Relaxed structures: TaNbVC2

Superlattices of TaNbVC2 and TaHfVC2 were built with (11-20) interfaces. Each has n planes of Nb and then n of Hf, and n was varied. Each stands free: its atoms and lattice relaxed, so the two kinds of layer share one in-plane lattice. The two pure crystals are given unstrained, in the same structure.

Ta2HfNbV2C4 (Pm), 1 + 1 superlattice, relaxed in PBE (GPAW):
{"group": "Pm", "cell": {"a": 5.416, "b": 3.125, "c": 7.519, "beta": 103.81}, "sites": [["C", "1a", 0.3893, 0, 0.1641], ["C", "1a", 0.6175, 0, 0.8377], ["C", "1b", 0.1092, 0.5, 0.8401], ["C", "1b", 0.8864, 0.5, 0.1656], ["Hf", "1a", 0.2238, 0, 0.6671], ["Nb", "1b", 0.7267, 0.5, 0.6765], ["Ta", "1a", 0.7734, 0, 0.3269], ["Ta", "1b", 0.2736, 0.5, 0.3206], ["V", "1a", 0.9971, 0, 0.0005], ["V", "1b", 0.503, 0.5, 0.0008]]}

Ta2HfNbV2C4 (Pc), 2 + 2 superlattice, relaxed in PBE (GPAW):
{"group": "Pc", "cell": {"a": 7.523, "b": 6.252, "c": 5.413, "beta": 103.89}, "sites": [["C", "2a", 0.1601, 0.3717, 0.8847], ["C", "2a", 0.162, 0.1218, 0.3896], ["C", "2a", 0.8343, 0.1251, 0.6104], ["C", "2a", 0.8359, 0.3753, 0.1129], ["Hf", "2a", 0.3338, 0.3745, 0.2786], ["Nb", "2a", 0.3225, 0.1247, 0.7747], ["Ta", "2a", 0.6743, 0.1239, 0.2215], ["Ta", "2a", 0.6782, 0.3737, 0.7285], ["V", "2a", 0.9993, 0.3739, 0.4984], ["V", "2a", 0.9995, 0.1239, 0.0008]]}

TaHfVC2 (R3m), relaxed in PBE (GPAW):
{"group": "R3m", "cell": {"a": 3.145, "c": 22.176}, "sites": [["C", "3a", 0, 0, 0.3854], ["C", "3a", 0, 0, 0.6121], ["Hf", "3a", 0, 0, 0.7764], ["Ta", "3a", 0, 0, 0.227], ["V", "3a", 0, 0, 0.9992]]}
